Relaxed structures: MnFe2Co2Ni7

One point defect at a time was put into MnFe2Co2Ni7: Co-on-Fe antisite; C interstitial. The perfect cell has 48 atoms. Its lattice was held, and the atoms relaxed.

MnFe2Co2Ni7 (P-4m2), spin-polarized, relaxed in r2SCAN:
{"group": "P-4m2", "cell": {"a": 3.539, "c": 10.508}, "sites": [["Co", "2g", 0, 0.5, 0.3285], ["Fe", "2e", 0, 0, 0.1678], ["Mn", "1d", 0, 0, 0.5], ["Ni", "1c", 0.5, 0.5, 0.5], ["Ni", "2f", 0.5, 0.5, 0.1638], ["Ni", "2g", 0, 0.5, 0.6711], ["Ni", "2g", 0, 0.5, 0.9993]]}

A neutral Co-on-Fe antisite in MnFe2Co2Ni7 (P-4m2), 48-atom cell, spin-polarized, relaxed in PBEsol:
48
Lattice="0 7.0102 0 -7.0102 0 0 3.5051 3.5051 10.4087" pbc="T T T"
Ni -5.253 3.505 0.004
Ni -1.757 3.505 0.004
Ni -5.257 7.01 0.005
Ni -1.753 7.01 0.005
Ni -5.257 1.754 1.723
Ni -1.753 1.754 1.723
Fe 0 3.505 1.748
Ni -5.257 5.256 1.723
Ni -1.753 5.256 1.723
Fe -3.505 7.01 1.747
Fe -3.505 3.505 1.758
Fe 0 7.01 1.75
Co -3.505 1.754 3.432
Co 0 1.753 3.43
Ni -5.258 3.505 3.443
Ni -1.752 3.505 3.443
Co -3.505 5.256 3.432
Co 0 5.257 3.43
Ni -5.257 7.01 3.436
Ni -1.753 7.01 3.436
Mn -3.505 3.505 5.208
Mn 0 3.505 5.207
Ni -1.752 5.261 5.206
Ni 1.752 5.261 5.206
Mn -3.505 7.01 5.196
Mn 0 7.01 5.197
Ni -1.752 8.759 5.206
Ni 1.752 8.759 5.206
Co -1.753 3.505 6.978
Co 1.753 3.505 6.978
Ni -3.505 5.266 6.971
Ni 0 5.263 6.978
Co -1.734 7.01 6.995
Co 1.734 7.01 6.995
Ni -3.505 8.754 6.971
Ni 0 8.757 6.978
Co 0 7.01 8.648
Fe -3.505 3.505 8.655
Fe 0 3.505 8.661
Ni -1.744 5.263 8.681
Ni 1.744 5.263 8.681
Fe -3.505 7.01 8.66
Ni -1.744 8.757 8.681
Ni 1.744 8.757 8.681
Ni -3.505 5.257 10.399
Ni 0 5.265 10.396
Ni -3.505 8.763 10.399
Ni 0 8.755 10.396

A neutral Co-on-Fe antisite in MnFe2Co2Ni7 (P-4m2), 48-atom cell, spin-polarized, relaxed in r2SCAN:
48
Lattice="0 7.0772 0 -7.0772 0 0 3.5386 3.5386 10.5081" pbc="T T T"
Ni -5.307 0 -0.001
Ni -1.77 0 -0.001
Ni -5.301 3.539 0.003
Ni -1.776 3.539 0.003
Ni -5.306 1.771 1.716
Ni -1.772 1.771 1.716
Ni -5.306 5.306 1.716
Ni -1.772 5.306 1.716
Fe -3.539 3.539 1.772
Fe 0 3.539 1.76
Fe -3.539 7.077 1.759
Fe 0 7.077 1.761
Co 0 1.77 3.446
Co 0 5.307 3.446
Ni -5.309 7.077 3.449
Ni -1.769 7.077 3.449
Co -3.539 1.771 3.452
Ni -5.308 3.539 3.462
Ni -1.769 3.539 3.462
Co -3.539 5.307 3.452
Mn -3.539 7.077 5.241
Mn 0 7.077 5.24
Mn -3.539 3.539 5.263
Mn 0 3.539 5.26
Ni -1.768 5.317 5.26
Ni 1.768 5.317 5.26
Ni -1.768 8.837 5.26
Ni 1.768 8.837 5.26
Co -1.768 3.539 7.061
Co 1.768 3.539 7.061
Ni -3.539 5.327 7.057
Ni 0 5.324 7.068
Co -1.745 7.077 7.077
Co 1.745 7.077 7.077
Ni -3.539 8.827 7.057
Ni 0 8.83 7.068
Fe -3.539 3.539 8.737
Fe 0 3.539 8.746
Co 0 7.077 8.734
Ni -1.759 5.319 8.785
Ni 1.759 5.319 8.785
Fe -3.539 7.077 8.756
Ni -1.759 8.836 8.785
Ni 1.759 8.836 8.785
Ni -3.539 5.306 10.496
Ni 0 5.318 10.492
Ni -3.539 8.849 10.496
Ni 0 8.836 10.492

A neutral C interstitial in MnFe2Co2Ni7 (P-4m2), 48-atom cell, spin-polarized, relaxed in PBEsol:
49
Lattice="0 7.0102 0 -7.0102 0 0 3.5051 3.5051 10.4087" pbc="T T T"
Ni -5.258 1.753 1.691
Ni -1.753 1.753 1.681
Fe -3.504 3.505 1.719
Fe -0.001 3.505 1.719
Ni -5.258 5.258 1.695
Ni -1.753 5.258 1.69
Fe -3.504 7.01 1.719
Fe -0.001 7.01 1.719
Co -3.502 1.753 3.376
Co -0.003 1.753 3.376
Ni -5.258 3.496 3.394
Ni -1.753 3.499 3.386
Co -3.495 5.258 3.379
Co -0.01 5.258 3.379
Ni -5.258 7.019 3.394
Ni -1.753 7.016 3.386
Mn -3.48 3.472 5.138
Mn -0.026 3.472 5.138
Ni -5.258 5.258 5.065
Ni -1.753 5.258 5.135
Mn -3.48 7.043 5.138
Mn -0.026 7.043 5.138
Ni -5.258 1.753 5.155
Ni -1.753 1.753 5.161
Co 1.753 3.443 6.931
Co -1.753 3.491 6.948
Ni -3.414 5.258 6.918
Ni -0.091 5.258 6.918
C 1.753 5.258 6.902
Co -1.753 7.025 6.948
Co 1.753 7.072 6.931
Ni -3.492 8.763 6.938
Ni -0.013 8.763 6.938
Fe -3.477 3.478 8.659
Fe -0.028 3.478 8.659
Ni -1.753 5.258 8.677
Ni 1.753 5.258 8.743
Fe -3.477 7.037 8.659
Fe -0.028 7.037 8.659
Ni -1.753 8.763 8.667
Ni 1.753 8.763 8.668
Ni -1.753 3.501 10.397
Ni -3.492 5.258 10.386
Ni -0.013 5.258 10.386
Ni -1.753 7.015 10.397
Ni 1.753 7.019 10.391
Ni -3.501 8.763 10.384
Ni -0.004 8.763 10.384
Ni 1.753 10.507 10.391

A neutral C interstitial in MnFe2Co2Ni7 (P-4m2), 48-atom cell, spin-polarized, relaxed in r2SCAN:
49
Lattice="0 7.0772 0 -7.0772 0 0 3.5386 3.5386 10.5081" pbc="T T T"
Ni -5.308 1.769 1.682
Ni -1.769 1.769 1.677
Fe -3.536 3.538 1.731
Fe -0.003 3.538 1.731
Ni -5.308 5.308 1.691
Ni -1.769 5.308 1.68
Fe -3.536 7.078 1.731
Fe -0.003 7.078 1.731
Co -3.535 1.769 3.394
Co -0.003 1.769 3.394
Ni -5.308 3.53 3.407
Ni -1.769 3.536 3.402
Co -3.53 5.308 3.398
Co -0.009 5.308 3.398
Ni -5.308 7.086 3.407
Ni -1.769 7.08 3.402
Ni -5.308 5.308 5.119
Ni -5.308 1.769 5.213
Ni -1.769 1.769 5.211
Mn -3.511 3.504 5.186
Mn -0.028 3.504 5.186
Ni -1.769 5.308 5.205
Mn -3.511 7.111 5.186
Mn -0.028 7.111 5.186
C 1.769 5.308 6.943
Co -1.769 3.521 7.029
Co 1.769 3.466 7.014
Ni -3.46 5.308 7.02
Ni -0.078 5.308 7.02
Co -1.769 7.095 7.029
Co 1.769 7.15 7.014
Ni -3.531 8.847 7.028
Ni -0.008 8.847 7.028
Fe -3.509 3.503 8.75
Fe -0.03 3.503 8.75
Ni -1.769 5.308 8.769
Ni 1.769 5.308 8.808
Fe -3.509 7.112 8.75
Fe -0.03 7.112 8.75
Ni -1.769 8.847 8.773
Ni 1.769 8.847 8.768
Ni -1.769 3.535 10.497
Ni 1.769 3.536 10.489
Ni -3.532 5.308 10.474
Ni -0.007 5.308 10.474
Ni -1.769 7.081 10.497
Ni 1.769 7.08 10.489
Ni -3.537 8.847 10.485
Ni -0.002 8.847 10.485
